Relaxed structures: Si5C

In Si5C, one Si atom in 20 (site 3 of 5) was replaced by Ga, As or Sb. All runs used one cell of 24 atoms, in which the atoms and the lattice relaxed.

Si5C (P2/m), relaxed in r2SCAN+SOC:
{"group": "P2/m", "cell": {"a": 6.277, "b": 3.573, "c": 8.847, "beta": 90.73}, "sites": [["C", "2m", 0.497, 0, 0.5917], ["Si", "2m", 0.1782, 0, 0.0343], ["Si", "2m", 0.2169, 0, 0.3038], ["Si", "2n", 0.004, 0.5, 0.3714], ["Si", "2n", 0.3481, 0.5, 0.9313], ["Si", "2n", 0.3684, 0.5, 0.6707]]}

Si5C (P2/m), relaxed in HSE06:
{"group": "P2/m", "cell": {"a": 6.262, "b": 3.563, "c": 8.833, "beta": 90.79}, "sites": [["C", "2m", 0.4967, 0, 0.5911], ["Si", "2m", 0.1787, 0, 0.0339], ["Si", "2m", 0.2178, 0, 0.3037], ["Si", "2n", 0.0047, 0.5, 0.3712], ["Si", "2n", 0.3483, 0.5, 0.9308], ["Si", "2n", 0.3685, 0.5, 0.6703]]}

Si5C (P2/m), relaxed in HISS:
{"group": "P2/m", "cell": {"a": 6.241, "b": 3.552, "c": 8.805, "beta": 90.81}, "sites": [["C", "2m", 0.497, 0, 0.5915], ["Si", "2m", 0.1787, 0, 0.0339], ["Si", "2m", 0.2166, 0, 0.304], ["Si", "2n", 0.0048, 0.5, 0.3715], ["Si", "2n", 0.3476, 0.5, 0.9318], ["Si", "2n", 0.3679, 0.5, 0.6711]]}

Ga substituting for Si (site 3 of 5) in Si5C (P2/m), 1 in 20, relaxed in r2SCAN:
24
Lattice="0 7.094 0 -6.317 3.547 -0.1004 0.1415 -3.547 8.8543" pbc="T T T"
Si -1.134 3.531 0.274
Si -1.134 7.11 0.274
Si -4.119 5.321 0.546
Si -4.109 8.868 0.588
Si -1.373 0.014 2.638
Si -1.373 3.533 2.638
Si -3.921 1.773 2.89
Si -3.949 5.321 2.851
Si 0.022 1.774 3.288
Ga 0.034 5.321 3.25
C -3.127 3.534 3.571
C -3.127 7.107 3.571
C -3.042 -0.006 5.182
C -3.042 3.553 5.182
Si -6.155 1.773 5.5
Si -6.2 5.321 5.462
Si -2.222 1.774 5.903
Si -2.208 5.321 5.868
Si -4.834 3.56 6.108
Si -4.834 7.081 6.108
Si -2.079 -1.774 8.168
Si -2.068 1.774 8.21
Si -5.055 -0.014 8.487
Si -5.055 3.561 8.487

Ga substituting for Si (site 3 of 5) in Si5C (P2/m), 1 in 20, relaxed in PBEsol:
24
Lattice="0 7.1693 0 -6.2467 3.5846 -0.1506 0.2121 -3.5846 8.7417" pbc="T T T"
Si -1.147 3.555 0.217
Si -1.147 7.199 0.217
Si -4.051 5.377 0.563
Si -4.103 8.962 0.616
Si -1.385 0.062 2.564
Si -1.385 3.522 2.564
Si -3.852 1.792 2.933
Si -3.844 5.377 2.854
Ga -0.047 5.377 3.142
Si 0.039 1.792 3.231
C -3.099 3.561 3.523
C -3.099 7.193 3.523
C -2.924 -0.014 5.081
C -2.924 3.599 5.081
Si -5.938 1.792 5.375
Si -6.061 5.377 5.369
Si -2.121 5.377 5.67
Si -2.171 1.792 5.752
Si -4.673 3.62 6.015
Si -4.673 7.134 6.015
Si -2.011 -1.792 7.987
Si -1.971 1.792 8.045
Si -4.914 0.002 8.379
Si -4.914 3.582 8.379

Ga substituting for Si (site 3 of 5) in Si5C (P2/m), 1 in 20, relaxed in r2SCAN+SOC:
24
Lattice="0 7.0756 0 -6.3232 3.5378 -0.0948 0.1338 -3.5378 8.8632" pbc="T T T"
Si -1.133 3.522 0.277
Si -1.133 7.091 0.277
Si -4.122 5.307 0.551
Si -4.106 8.845 0.591
Si -1.377 0.01 2.641
Si -1.377 3.528 2.641
Si -3.924 1.769 2.89
Si -3.952 5.307 2.858
Si 0.025 1.769 3.295
Ga 0.047 5.307 3.261
C -3.13 3.528 3.577
C -3.13 7.086 3.577
C -3.053 -0.005 5.19
C -3.053 3.543 5.19
Si -6.18 1.769 5.508
Si -6.215 5.307 5.474
Si -2.233 1.769 5.911
Si -2.22 5.307 5.881
Si -4.847 3.547 6.118
Si -4.847 7.066 6.118
Si -2.093 -1.769 8.18
Si -2.081 1.769 8.219
Si -5.069 -0.016 8.498
Si -5.069 3.554 8.498

Ga substituting for Si (site 3 of 5) in Si5C (P2/m), 1 in 20, relaxed in HISS:
24
Lattice="0 6.9636 0 -6.3205 3.4818 -0.0784 0.1109 -3.4818 8.8455" pbc="T T T"
Si -1.126 3.468 0.28
Si -1.126 6.978 0.28
Si -4.116 5.223 0.556
Si -4.085 8.705 0.59
Si -1.396 -0.002 2.635
Si -1.396 3.484 2.635
Si -3.919 1.741 2.873
Si -3.946 5.223 2.858
Ga -6.225 8.705 3.212
Si 0.041 1.741 3.305
C -3.125 3.481 3.575
C -3.125 6.965 3.575
C -3.076 -0.002 5.188
C -3.076 3.484 5.188
Si -6.234 1.741 5.517
Si -6.241 5.223 5.482
Si -2.257 1.741 5.903
Si -2.248 5.223 5.892
Si -4.867 3.482 6.112
Si -4.867 6.963 6.112
Si -2.128 -1.741 8.176
Si -2.114 1.741 8.206
Si -5.092 -0.02 8.488
Si -5.092 3.502 8.488

As substituting for Si (site 3 of 5) in Si5C (P2/m), 1 in 20, relaxed in r2SCAN:
24
Lattice="0 7.2335 0 -6.2711 3.6167 -0.0226 0.0323 -3.6167 8.7763" pbc="T T T"
Si -1.129 3.624 0.271
Si -1.129 7.226 0.271
Si -4.093 5.425 0.608
Si -4.096 9.042 0.579
Si -1.381 0.06 2.647
Si -1.381 3.556 2.647
Si -3.835 1.808 2.89
Si -3.922 5.425 2.911
As -0.014 5.425 3.216
Si 0.006 1.808 3.278
C -3.143 3.623 3.579
C -3.143 7.227 3.579
C -3.092 -0.003 5.194
C -3.092 3.62 5.194
Si -6.226 1.808 5.523
Si -6.234 5.425 5.527
Si -2.312 5.425 5.849
Si -2.314 1.808 5.854
Si -4.889 3.623 6.081
Si -4.889 7.227 6.081
Si -2.149 -1.808 8.161
Si -2.168 1.808 8.158
Si -5.12 0.011 8.473
Si -5.12 3.606 8.473

As substituting for Si (site 3 of 5) in Si5C (P2/m), 1 in 20, relaxed in PBEsol:
24
Lattice="0 7.1992 0 -6.2485 3.5996 -0.0288 0.041 -3.5996 8.7409" pbc="T T T"
Si -1.132 3.611 0.263
Si -1.132 7.188 0.263
Si -4.075 5.399 0.637
Si -4.062 8.999 0.602
Si -1.402 0.066 2.63
Si -1.402 3.534 2.63
Si -3.792 1.8 2.905
Si -3.891 5.399 2.931
As -0.014 5.399 3.172
Si 0.004 1.8 3.259
C -3.138 3.609 3.578
C -3.138 7.189 3.578
C -3.065 -0.008 5.158
C -3.065 3.608 5.158
Si -6.191 1.8 5.492
Si -6.204 5.399 5.517
Si -2.317 1.8 5.798
Si -2.306 5.399 5.794
Si -4.839 3.605 6.056
Si -4.839 7.194 6.056
Si -2.138 -1.8 8.096
Si -2.175 1.8 8.095
Si -5.089 0.009 8.438
Si -5.089 3.591 8.438

As substituting for Si (site 3 of 5) in Si5C (P2/m), 1 in 20, relaxed in r2SCAN+SOC:
24
Lattice="0 7.2389 0 -6.2672 3.6194 -0.0211 0.0301 -3.6194 8.7761" pbc="T T T"
Si -1.129 3.628 0.27
Si -1.129 7.23 0.27
Si -4.092 5.429 0.609
Si -4.093 9.049 0.58
Si -1.379 0.06 2.647
Si -1.379 3.559 2.647
Si -3.833 1.81 2.892
Si -3.919 5.429 2.912
As -0.015 5.429 3.218
Si 0.006 1.81 3.278
C -3.142 3.626 3.579
C -3.142 7.232 3.579
C -3.092 -0.003 5.194
C -3.092 3.622 5.194
Si -6.224 1.81 5.527
Si -6.232 5.429 5.529
Si -2.314 5.429 5.849
Si -2.316 1.81 5.854
Si -4.888 3.626 6.083
Si -4.888 7.232 6.083
Si -2.148 -1.81 8.161
Si -2.17 1.81 8.158
Si -5.118 0.01 8.474
Si -5.118 3.609 8.474

As substituting for Si (site 3 of 5) in Si5C (P2/m), 1 in 20, relaxed in HSE06:
24
Lattice="0 7.2213 0 -6.2479 3.6107 -0.0218 0.0312 -3.6107 8.7534" pbc="T T T"
Si -1.128 3.622 0.264
Si -1.128 7.21 0.264
Si -4.077 5.416 0.618
Si -4.074 9.027 0.589
Si -1.381 0.058 2.639
Si -1.381 3.553 2.639
Si -3.817 1.805 2.897
Si -3.899 5.416 2.916
As -0.014 5.416 3.208
Si 0.005 1.805 3.269
C -3.133 3.619 3.574
C -3.133 7.213 3.574
C -3.08 -0.003 5.175
C -3.08 3.614 5.175
Si -6.203 1.805 5.513
Si -6.213 5.416 5.518
Si -2.316 1.805 5.825
Si -2.313 5.416 5.822
Si -4.863 3.618 6.067
Si -4.863 7.214 6.067
Si -2.143 -1.805 8.131
Si -2.171 1.805 8.126
Si -5.097 0.009 8.455
Si -5.097 3.601 8.455

As substituting for Si (site 3 of 5) in Si5C (P2/m), 1 in 20, relaxed in HISS:
24
Lattice="0 7.1895 0 -6.2295 3.5947 -0.0238 0.0339 -3.5947 8.7275" pbc="T T T"
Si -1.123 3.604 0.267
Si -1.123 7.18 0.267
Si -4.065 5.392 0.608
Si -4.067 8.987 0.581
Si -1.372 0.054 2.635
Si -1.372 3.54 2.635
Si -3.814 1.797 2.882
Si -3.892 5.392 2.9
As -0.015 5.392 3.205
Si 0.005 1.797 3.261
C -3.119 3.602 3.559
C -3.119 7.182 3.559
C -3.071 -0.002 5.161
C -3.071 3.596 5.161
Si -6.183 1.797 5.49
Si -6.19 5.392 5.493
Si -2.301 1.797 5.814
Si -2.3 5.392 5.809
Si -4.85 3.601 6.044
Si -4.85 7.183 6.044
Si -2.135 -1.797 8.113
Si -2.157 1.797 8.108
Si -5.082 0.01 8.426
Si -5.082 3.585 8.426

Sb substituting for Si (site 3 of 5) in Si5C (P2/m), 1 in 20, relaxed in r2SCAN:
24
Lattice="0 7.2959 0 -6.3175 3.648 -0.0243 0.0351 -3.648 8.8015" pbc="T T T"
Si -1.146 3.633 0.247
Si -1.146 7.311 0.247
Si -4.121 5.472 0.603
Si -4.106 9.12 0.588
Si -1.454 0.154 2.619
Si -1.454 3.494 2.619
Si -3.767 1.824 2.892
Si -3.952 5.472 2.918
Sb -0.004 5.472 3.188
Si 0.005 1.824 3.28
C -3.178 3.644 3.593
C -3.178 7.3 3.593
C -3.111 -0.008 5.203
C -3.111 3.656 5.203
Si -6.274 5.472 5.531
Si -6.258 1.824 5.666
Si -2.319 1.824 5.873
Si -2.334 5.472 5.851
Si -4.914 3.672 6.12
Si -4.914 7.272 6.12
Si -2.18 -1.824 8.146
Si -2.174 1.824 8.191
Si -5.15 0.001 8.519
Si -5.15 3.647 8.519

Sb substituting for Si (site 3 of 5) in Si5C (P2/m), 1 in 20, relaxed in PBEsol:
24
Lattice="0 7.2706 0 -6.2899 3.6353 -0.0332 0.0475 -3.6353 8.75" pbc="T T T"
Si -1.147 3.626 0.23
Si -1.147 7.28 0.23
Si -4.099 5.453 0.625
Si -4.066 9.088 0.617
Si -1.479 0.161 2.589
Si -1.479 3.474 2.589
Si -3.722 1.818 2.915
Si -3.911 5.453 2.929
Sb -0.01 5.453 3.137
Si 0.004 1.818 3.25
C -3.176 3.645 3.586
C -3.176 7.261 3.586
C -3.077 -0.021 5.157
C -3.077 3.657 5.157
Si -6.24 5.453 5.505
Si -6.204 1.818 5.632
Si -2.327 1.818 5.797
Si -2.318 5.453 5.779
Si -4.853 3.666 6.085
Si -4.853 7.24 6.085
Si -2.163 -1.818 8.066
Si -2.174 1.818 8.107
Si -5.107 -0.006 8.474
Si -5.107 3.641 8.474

Sb substituting for Si (site 3 of 5) in Si5C (P2/m), 1 in 20, relaxed in r2SCAN+SOC:
24
Lattice="0 7.2987 0 -6.317 3.6493 -0.0246 0.0356 -3.6493 8.8018" pbc="T T T"
Si -1.146 3.636 0.246
Si -1.146 7.312 0.246
Si -4.122 5.474 0.602
Si -4.104 9.123 0.587
Si -1.452 0.153 2.619
Si -1.452 3.497 2.619
Si -3.767 1.825 2.891
Si -3.954 5.474 2.917
Sb -0.003 5.474 3.19
Si 0.003 1.825 3.279
C -3.177 3.645 3.592
C -3.177 7.303 3.592
C -3.111 -0.008 5.203
C -3.111 3.657 5.203
Si -6.273 5.474 5.53
Si -6.256 1.825 5.667
Si -2.318 1.825 5.874
Si -2.333 5.474 5.852
Si -4.914 3.674 6.12
Si -4.914 7.274 6.12
Si -2.177 -1.825 8.147
Si -2.174 1.825 8.192
Si -5.149 0 8.52
Si -5.149 3.65 8.52

Sb substituting for Si (site 3 of 5) in Si5C (P2/m), 1 in 20, relaxed in HSE06:
24
Lattice="0 7.2859 0 -6.2918 3.6429 -0.0244 0.0352 -3.6429 8.7738" pbc="T T T"
Si -1.144 3.633 0.237
Si -1.144 7.296 0.237
Si -4.103 5.464 0.61
Si -4.08 9.107 0.6
Si -1.45 0.146 2.608
Si -1.45 3.497 2.608
Si -3.755 1.821 2.901
Si -3.929 5.464 2.92
Sb -0.005 5.464 3.185
Si 0.001 1.821 3.266
C -3.165 3.639 3.583
C -3.165 7.29 3.583
C -3.096 -0.008 5.18
C -3.096 3.651 5.18
Si -6.25 5.464 5.515
Si -6.232 1.821 5.658
Si -2.32 1.821 5.837
Si -2.336 5.464 5.821
Si -4.885 3.67 6.101
Si -4.885 7.259 6.101
Si -2.172 -1.821 8.114
Si -2.174 1.821 8.152
Si -5.122 -0.003 8.498
Si -5.122 3.646 8.498

Sb substituting for Si (site 3 of 5) in Si5C (P2/m), 1 in 20, relaxed in HISS:
24
Lattice="0 7.2543 0 -6.2724 3.6271 -0.024 0.0347 -3.6271 8.7531" pbc="T T T"
Si -1.138 3.616 0.242
Si -1.138 7.266 0.242
Si -4.09 5.441 0.602
Si -4.072 9.068 0.593
Si -1.439 0.142 2.606
Si -1.439 3.485 2.606
Si -3.755 1.814 2.887
Si -3.92 5.441 2.907
Sb -0.007 5.441 3.191
Si 0.002 1.814 3.259
C -3.151 3.621 3.57
C -3.151 7.261 3.57
C -3.09 -0.003 5.17
C -3.09 3.631 5.17
Si -6.229 5.441 5.495
Si -6.216 1.814 5.641
Si -2.307 1.814 5.83
Si -2.327 5.441 5.814
Si -4.875 3.653 6.083
Si -4.875 7.229 6.083
Si -2.166 -1.814 8.101
Si -2.163 1.814 8.138
Si -5.109 -0.002 8.473
Si -5.109 3.629 8.473
